Relaxed structures: ZrGe2N4

A uniaxial stress strained ZrGe2N4 along [0001]. Positive strain is tensile. Indices refer to the conventional cell of the ordered crystal (R3m). The atoms and the rest of the lattice relaxed, so that the only stress is the imposed one.

ZrGe2N4 (R3m), relaxed in PBEsol (GPAW):
{"group": "R3m", "cell": {"a": 6.029, "c": 15.082}, "sites": [["Ge", "3a", 0, 0, 0.7435], ["Ge", "9b", 0.1695, 0.339, 0.9575], ["N", "3a", 0, 0, 0.3591], ["N", "3a", 0, 0, 0.8876], ["N", "9b", 0.0219, 0.5109, 0.8845], ["N", "9b", 0.1711, 0.3422, 0.7034], ["Zr", "3a", 0, 0, 0.1239], ["Zr", "3a", 0, 0, 0.4999]]}

ZrGe2N4 (R3m), -1.5% uniaxial strain along [0001], relaxed in PBEsol (GPAW):
{"group": "R3m", "cell": {"a": 6.055, "c": 14.853}, "sites": [["Ge", "3a", 0, 0, 0.255], ["Ge", "9b", 0.0068, 0.5034, 0.376], ["N", "3a", 0, 0, 0.1137], ["N", "3a", 0, 0, 0.6397], ["N", "9b", 0.0071, 0.5035, 0.6301], ["N", "9b", 0.1786, 0.3571, 0.4491], ["Zr", "3a", 0, 0, 0.498], ["Zr", "3a", 0, 0, 0.878]]}

ZrGe2N4 (R3m), +1.5% uniaxial strain along [0001], relaxed in PBEsol (GPAW):
{"group": "R3m", "cell": {"a": 6.007, "c": 15.306}, "sites": [["Ge", "3a", 0, 0, 0.2588], ["Ge", "9b", 0.0048, 0.5024, 0.3757], ["N", "3a", 0, 0, 0.1103], ["N", "3a", 0, 0, 0.642], ["N", "9b", 0.0103, 0.5051, 0.6297], ["N", "9b", 0.1768, 0.3536, 0.4488], ["Zr", "3a", 0, 0, 0.5018], ["Zr", "3a", 0, 0, 0.8746]]}

ZrGe2N4 (R3m), +3% uniaxial strain along [0001], relaxed in PBEsol (GPAW):
{"group": "R3m", "cell": {"a": 5.988, "c": 15.532}, "sites": [["Ge", "3a", 0, 0, 0.7375], ["Ge", "9b", 0.1686, 0.3372, 0.9578], ["N", "3a", 0, 0, 0.3571], ["N", "3a", 0, 0, 0.8928], ["N", "9b", 0.0189, 0.5094, 0.8846], ["N", "9b", 0.1725, 0.3451, 0.7039], ["Zr", "3a", 0, 0, 0.1269], ["Zr", "3a", 0, 0, 0.4967]]}

ZrGe2N4 (R3m), +3% uniaxial strain along [0001], other dimensions held, relaxed in PBEsol (GPAW):
{"group": "R3m", "cell": {"a": 6.029, "c": 15.532}, "sites": [["Ge", "3a", 0, 0, 0.2628], ["Ge", "9b", 0.0044, 0.5022, 0.3757], ["N", "3a", 0, 0, 0.1066], ["N", "3a", 0, 0, 0.6428], ["N", "9b", 0.0111, 0.5056, 0.6292], ["N", "9b", 0.1765, 0.3529, 0.4489], ["Zr", "3a", 0, 0, 0.5025], ["Zr", "3a", 0, 0, 0.8738]]}
